Relaxed structures: Mg2CuAlSe4

Biaxial strain was applied to Mg2CuAlSe4 in the (100) plane. Positive strain is tensile. Indices refer to the conventional cell of the ordered crystal (I-42m). On the tetragonal axes of the simpler crystal in which Al and Cu aren't told apart, (100) is of the type {110}. The atoms and the rest of the lattice relaxed, so that the only stress is the imposed one.

Mg2CuAlSe4 (I-42m), relaxed in HSE06 (our DFT code):
{"group": "I-42m", "cell": {"a": 5.798, "c": 11.489}, "sites": [["Al", "2b", 0, 0, 0.5], ["Cu", "2a", 0, 0, 0], ["Mg", "4d", 0, 0.5, 0.25], ["Se", "8i", 0.2436, 0.2436, 0.6162]]}

Mg2CuAlSe4 (I-42m), relaxed in AM05 (VASP):
{"group": "I-42m", "cell": {"a": 5.753, "c": 11.527}, "sites": [["Al", "2b", 0, 0, 0.5], ["Cu", "2a", 0, 0, 0], ["Mg", "4d", 0, 0.5, 0.25], ["Se", "8i", 0.248, 0.248, 0.6147]]}

Mg2CuAlSe4 (I-42m), relaxed in SOGGA (VASP):
{"group": "I-42m", "cell": {"a": 5.713, "c": 11.496}, "sites": [["Al", "2b", 0, 0, 0.5], ["Cu", "2a", 0, 0, 0], ["Mg", "4d", 0, 0.5, 0.25], ["Se", "8i", 0.249, 0.249, 0.6144]]}

Mg2CuAlSe4 (I-42m), relaxed in r2SCAN+D4+SOC (our DFT code):
{"group": "I-42m", "cell": {"a": 5.745, "c": 11.458}, "sites": [["Al", "2b", 0, 0, 0.5], ["Cu", "2a", 0, 0, 0], ["Mg", "4d", 0, 0.5, 0.25], ["Se", "8i", 0.246, 0.246, 0.6157]]}

Mg2CuAlSe4 (I-42m), relaxed in PBEsol+D3 (SIESTA):
{"group": "I-42m", "cell": {"a": 5.731, "c": 11.436}, "sites": [["Al", "2b", 0, 0, 0.5], ["Cu", "2a", 0, 0, 0], ["Mg", "4d", 0, 0.5, 0.25], ["Se", "8i", 0.2479, 0.2479, 0.6155]]}

Mg2CuAlSe4 (I-42m), -3% biaxial strain in the (100) plane, relaxed in HSE06 (our DFT code):
{"group": "I222", "cell": {"a": 5.624, "b": 6.017, "c": 11.144}, "sites": [["Al", "2c", 0, 0, 0.5], ["Cu", "2a", 0, 0, 0], ["Mg", "4j", 0, 0.5, 0.2533], ["Se", "8k", 0.2464, 0.2415, 0.3836]]}

Mg2CuAlSe4 (I-42m), -3% biaxial strain in the (100) plane, relaxed in PBEsol (our DFT code):
{"group": "I222", "cell": {"a": 5.558, "b": 5.959, "c": 11.164}, "sites": [["Al", "2c", 0, 0, 0.5], ["Cu", "2a", 0, 0, 0], ["Mg", "4j", 0, 0.5, 0.2533], ["Se", "8k", 0.2486, 0.254, 0.8852]]}

Mg2CuAlSe4 (I-42m), -3% biaxial strain in the (100) plane, relaxed in r2SCAN (our DFT code):
{"group": "I222", "cell": {"a": 5.594, "b": 5.988, "c": 11.151}, "sites": [["Al", "2c", 0, 0, 0.5], ["Cu", "2a", 0, 0, 0], ["Mg", "4j", 0, 0.5, 0.2532], ["Se", "8k", 0.2484, 0.2434, 0.3842]]}

Mg2CuAlSe4 (I-42m), -3% biaxial strain in the (100) plane, relaxed in AM05 (VASP):
{"group": "I222", "cell": {"a": 5.58, "b": 5.977, "c": 11.18}, "sites": [["Al", "2c", 0, 0, 0.5], ["Cu", "2a", 0, 0, 0], ["Mg", "4j", 0, 0.5, 0.2532], ["Se", "8k", 0.2493, 0.2544, 0.8851]]}

Mg2CuAlSe4 (I-42m), -3% biaxial strain in the (100) plane, relaxed in SOGGA (VASP):
{"group": "I222", "cell": {"a": 5.543, "b": 5.949, "c": 11.147}, "sites": [["Al", "2c", 0, 0, 0.5], ["Cu", "2a", 0, 0, 0], ["Mg", "4j", 0, 0.5, 0.2535], ["Se", "8k", 0.248, 0.2538, 0.8854]]}

Mg2CuAlSe4 (I-42m), -3% biaxial strain in the (100) plane, relaxed in r2SCAN+D4+SOC (our DFT code):
{"group": "I222", "cell": {"a": 5.573, "b": 5.969, "c": 11.114}, "sites": [["Al", "2c", 0, 0, 0.5], ["Cu", "2a", 0, 0, 0], ["Mg", "4j", 0, 0.5, 0.2533], ["Se", "8k", 0.2487, 0.2437, 0.3841]]}

Mg2CuAlSe4 (I-42m), -1.5% biaxial strain in the (100) plane, relaxed in HSE06 (our DFT code):
{"group": "I222", "cell": {"a": 5.711, "b": 5.909, "c": 11.317}, "sites": [["Al", "2c", 0, 0, 0.5], ["Cu", "2a", 0, 0, 0], ["Mg", "4j", 0, 0.5, 0.2515], ["Se", "8k", 0.2449, 0.2426, 0.3837]]}

Mg2CuAlSe4 (I-42m), -1.5% biaxial strain in the (100) plane, relaxed in PBEsol (our DFT code):
{"group": "I222", "cell": {"a": 5.644, "b": 5.846, "c": 11.337}, "sites": [["Al", "2c", 0, 0, 0.5], ["Cu", "2a", 0, 0, 0], ["Mg", "4j", 0, 0.5, 0.2515], ["Se", "8k", 0.2499, 0.2474, 0.3853]]}

Mg2CuAlSe4 (I-42m), -1.5% biaxial strain in the (100) plane, relaxed in r2SCAN (our DFT code):
{"group": "I222", "cell": {"a": 5.681, "b": 5.878, "c": 11.324}, "sites": [["Al", "2c", 0, 0, 0.5], ["Cu", "2a", 0, 0, 0], ["Mg", "4j", 0, 0.5, 0.2515], ["Se", "8k", 0.247, 0.2446, 0.3843]]}

Mg2CuAlSe4 (I-42m), -1.5% biaxial strain in the (100) plane, relaxed in AM05 (VASP):
{"group": "I222", "cell": {"a": 5.667, "b": 5.866, "c": 11.353}, "sites": [["Al", "2c", 0, 0, 0.5], ["Cu", "2a", 0, 0, 0], ["Mg", "4j", 0, 0.5, 0.2514], ["Se", "8k", 0.2492, 0.2469, 0.3852]]}

Mg2CuAlSe4 (I-42m), -1.5% biaxial strain in the (100) plane, relaxed in SOGGA (VASP):
{"group": "I222", "cell": {"a": 5.628, "b": 5.833, "c": 11.32}, "sites": [["Al", "2c", 0, 0, 0.5], ["Cu", "2a", 0, 0, 0], ["Mg", "4j", 0, 0.5, 0.2516], ["Se", "8k", 0.2496, 0.2523, 0.8855]]}

Mg2CuAlSe4 (I-42m), -1.5% biaxial strain in the (100) plane, relaxed in r2SCAN+D4+SOC (our DFT code):
{"group": "I222", "cell": {"a": 5.659, "b": 5.858, "c": 11.286}, "sites": [["Al", "2c", 0, 0, 0.5], ["Cu", "2a", 0, 0, 0], ["Mg", "4j", 0, 0.5, 0.2515], ["Se", "8k", 0.2472, 0.2449, 0.3842]]}

Mg2CuAlSe4 (I-42m), +1.5% biaxial strain in the (100) plane, relaxed in HSE06 (our DFT code):
{"group": "I222", "cell": {"a": 5.684, "b": 5.885, "c": 11.661}, "sites": [["Al", "2c", 0, 0, 0.5], ["Cu", "2a", 0, 0, 0], ["Mg", "4j", 0, 0.5, 0.2513], ["Se", "8k", 0.2445, 0.2424, 0.6162]]}

Mg2CuAlSe4 (I-42m), +1.5% biaxial strain in the (100) plane, relaxed in PBEsol (our DFT code):
{"group": "I222", "cell": {"a": 5.61, "b": 5.816, "c": 11.682}, "sites": [["Al", "2c", 0, 0, 0.5], ["Cu", "2a", 0, 0, 0], ["Mg", "4j", 0, 0.5, 0.2512], ["Se", "8k", 0.2497, 0.2475, 0.6145]]}

Mg2CuAlSe4 (I-42m), +1.5% biaxial strain in the (100) plane, relaxed in r2SCAN (our DFT code):
{"group": "I222", "cell": {"a": 5.652, "b": 5.854, "c": 11.668}, "sites": [["Al", "2c", 0, 0, 0.5], ["Cu", "2a", 0, 0, 0], ["Mg", "4j", 0, 0.5, 0.2512], ["Se", "8k", 0.2466, 0.2446, 0.6156]]}

Mg2CuAlSe4 (I-42m), +1.5% biaxial strain in the (100) plane, relaxed in AM05 (VASP):
{"group": "I222", "cell": {"a": 5.637, "b": 5.839, "c": 11.699}, "sites": [["Al", "2c", 0, 0, 0.5], ["Cu", "2a", 0, 0, 0], ["Mg", "4j", 0, 0.5, 0.2511], ["Se", "8k", 0.249, 0.2469, 0.6146]]}

Mg2CuAlSe4 (I-42m), +1.5% biaxial strain in the (100) plane, relaxed in SOGGA (VASP):
{"group": "I222", "cell": {"a": 5.591, "b": 5.8, "c": 11.664}, "sites": [["Al", "2c", 0, 0, 0.5], ["Cu", "2a", 0, 0, 0], ["Mg", "4j", 0, 0.5, 0.2512], ["Se", "8k", 0.2498, 0.2521, 0.1144]]}

Mg2CuAlSe4 (I-42m), +1.5% biaxial strain in the (100) plane, relaxed in r2SCAN+D4+SOC (our DFT code):
{"group": "I222", "cell": {"a": 5.628, "b": 5.831, "c": 11.63}, "sites": [["Al", "2c", 0, 0, 0.5], ["Cu", "2a", 0, 0, 0], ["Mg", "4j", 0, 0.5, 0.2512], ["Se", "8k", 0.2469, 0.2449, 0.6157]]}

Mg2CuAlSe4 (I-42m), +3% biaxial strain in the (100) plane, relaxed in HSE06 (our DFT code):
{"group": "I222", "cell": {"a": 5.567, "b": 5.972, "c": 11.834}, "sites": [["Al", "2c", 0, 0, 0.5], ["Cu", "2a", 0, 0, 0], ["Mg", "4j", 0, 0.5, 0.2523], ["Se", "8k", 0.2453, 0.2414, 0.6162]]}

Mg2CuAlSe4 (I-42m), +3% biaxial strain in the (100) plane, relaxed in PBEsol (our DFT code):
{"group": "I222", "cell": {"a": 5.486, "b": 5.902, "c": 11.855}, "sites": [["Al", "2c", 0, 0, 0.5], ["Cu", "2a", 0, 0, 0], ["Mg", "4j", 0, 0.5, 0.2521], ["Se", "8k", 0.2494, 0.2533, 0.1145]]}

Mg2CuAlSe4 (I-42m), +3% biaxial strain in the (100) plane, relaxed in r2SCAN (our DFT code):
{"group": "I222", "cell": {"a": 5.534, "b": 5.94, "c": 11.841}, "sites": [["Al", "2c", 0, 0, 0.5], ["Cu", "2a", 0, 0, 0], ["Mg", "4j", 0, 0.5, 0.2522], ["Se", "8k", 0.2474, 0.2437, 0.6156]]}

Mg2CuAlSe4 (I-42m), +3% biaxial strain in the (100) plane, relaxed in AM05 (VASP):
{"group": "I222", "cell": {"a": 5.517, "b": 5.925, "c": 11.872}, "sites": [["Al", "2c", 0, 0, 0.5], ["Cu", "2a", 0, 0, 0], ["Mg", "4j", 0, 0.5, 0.252], ["Se", "8k", 0.2499, 0.2461, 0.6146]]}

Mg2CuAlSe4 (I-42m), +3% biaxial strain in the (100) plane, relaxed in SOGGA (VASP):
{"group": "I222", "cell": {"a": 5.463, "b": 5.886, "c": 11.837}, "sites": [["Al", "2c", 0, 0, 0.5], ["Cu", "2a", 0, 0, 0], ["Mg", "4j", 0, 0.5, 0.2522], ["Se", "8k", 0.2487, 0.2529, 0.1144]]}

Mg2CuAlSe4 (I-42m), +3% biaxial strain in the (100) plane, relaxed in r2SCAN+D4+SOC (our DFT code):
{"group": "I222", "cell": {"a": 5.508, "b": 5.917, "c": 11.802}, "sites": [["Al", "2c", 0, 0, 0.5], ["Cu", "2a", 0, 0, 0], ["Mg", "4j", 0, 0.5, 0.2522], ["Se", "8k", 0.2478, 0.244, 0.6157]]}

Mg2CuAlSe4 (I-42m), +3% biaxial strain in the (100) plane, relaxed in PBEsol+D3 (SIESTA):
{"group": "I222", "cell": {"a": 5.466, "b": 5.904, "c": 11.776}, "sites": [["Al", "2c", 0, 0, 0.5], ["Cu", "2a", 0, 0, 0], ["Mg", "4j", 0, 0.5, 0.253], ["Se", "8k", 0.2492, 0.2546, 0.1155]]}

Mg2CuAlSe4 (I-42m), +3% biaxial strain in the (100) plane, other dimensions held, relaxed in HSE06 (our DFT code):
{"group": "I222", "cell": {"a": 5.798, "b": 5.972, "c": 11.834}, "sites": [["Al", "2c", 0, 0, 0.5], ["Cu", "2a", 0, 0, 0], ["Mg", "4j", 0, 0.5, 0.251], ["Se", "8k", 0.2424, 0.2408, 0.6162]]}

Mg2CuAlSe4 (I-42m), +3% biaxial strain in the (100) plane, other dimensions held, relaxed in PBEsol (our DFT code):
{"group": "I222", "cell": {"a": 5.73, "b": 5.902, "c": 11.855}, "sites": [["Al", "2c", 0, 0, 0.5], ["Cu", "2a", 0, 0, 0], ["Mg", "4j", 0, 0.5, 0.2509], ["Se", "8k", 0.2483, 0.2467, 0.6141]]}

Mg2CuAlSe4 (I-42m), +3% biaxial strain in the (100) plane, other dimensions held, relaxed in r2SCAN (our DFT code):
{"group": "I222", "cell": {"a": 5.767, "b": 5.94, "c": 11.841}, "sites": [["Al", "2c", 0, 0, 0.5], ["Cu", "2a", 0, 0, 0], ["Mg", "4j", 0, 0.5, 0.2509], ["Se", "8k", 0.2449, 0.2434, 0.6154]]}

Mg2CuAlSe4 (I-42m), +3% biaxial strain in the (100) plane, other dimensions held, relaxed in AM05 (VASP):
{"group": "I222", "cell": {"a": 5.753, "b": 5.925, "c": 11.872}, "sites": [["Al", "2c", 0, 0, 0.5], ["Cu", "2a", 0, 0, 0], ["Mg", "4j", 0, 0.5, 0.2509], ["Se", "8k", 0.2476, 0.246, 0.6143]]}

Mg2CuAlSe4 (I-42m), +3% biaxial strain in the (100) plane, other dimensions held, relaxed in SOGGA (VASP):
{"group": "I222", "cell": {"a": 5.714, "b": 5.886, "c": 11.837}, "sites": [["Al", "2c", 0, 0, 0.5], ["Cu", "2a", 0, 0, 0], ["Mg", "4j", 0, 0.5, 0.2509], ["Se", "8k", 0.2489, 0.2472, 0.614]]}

Mg2CuAlSe4 (I-42m), +3% biaxial strain in the (100) plane, other dimensions held, relaxed in r2SCAN+D4+SOC (our DFT code):
{"group": "I222", "cell": {"a": 5.745, "b": 5.917, "c": 11.802}, "sites": [["Al", "2c", 0, 0, 0.5], ["Cu", "2a", 0, 0, 0], ["Mg", "4j", 0, 0.5, 0.251], ["Se", "8k", 0.2453, 0.2437, 0.6155]]}
